Relaxed structures: RhCu

A uniaxial stress strained RhCu along [010]. Positive strain is tensile. Indices refer to the conventional cell of the ordered crystal (Pmma). On the hexagonal axes of the simpler crystal in which Cu and Rh aren't told apart, [010] is of the type <11-20>. The atoms and the rest of the lattice relaxed, so that the only stress is the imposed one.

RhCu (Pmma), -2.4% uniaxial strain along [010], spin-polarized, relaxed in PBE (VASP):
{"group": "Pmma", "cell": {"a": 4.365, "b": 2.621, "c": 4.616}, "sites": [["Cu", "2e", 0.25, 0, 0.6514], ["Rh", "2f", 0.25, 0.5, 0.1552]]}

RhCu (Pmma), -1.2% uniaxial strain along [010], spin-polarized, relaxed in PBE (VASP):
{"group": "Pmma", "cell": {"a": 4.354, "b": 2.653, "c": 4.588}, "sites": [["Cu", "2e", 0.25, 0, 0.6544], ["Rh", "2f", 0.25, 0.5, 0.158]]}

RhCu (Pmma), +1.2% uniaxial strain along [010], spin-polarized, relaxed in PBE (VASP):
{"group": "Pmma", "cell": {"a": 4.33, "b": 2.718, "c": 4.528}, "sites": [["Cu", "2e", 0.25, 0, 0.6591], ["Rh", "2f", 0.25, 0.5, 0.1621]]}

RhCu (Pmma), +2.4% uniaxial strain along [010], spin-polarized, relaxed in PBE (VASP):
{"group": "Pmma", "cell": {"a": 4.317, "b": 2.75, "c": 4.496}, "sites": [["Cu", "2e", 0.25, 0, 0.6623], ["Rh", "2f", 0.25, 0.5, 0.1651]]}

RhCu (Pmma), +2.4% uniaxial strain along [010], other dimensions held, spin-polarized, relaxed in PBE (VASP):
{"group": "Pmma", "cell": {"a": 4.341, "b": 2.75, "c": 4.559}, "sites": [["Cu", "2e", 0.25, 0, 0.659], ["Rh", "2f", 0.25, 0.5, 0.1615]]}
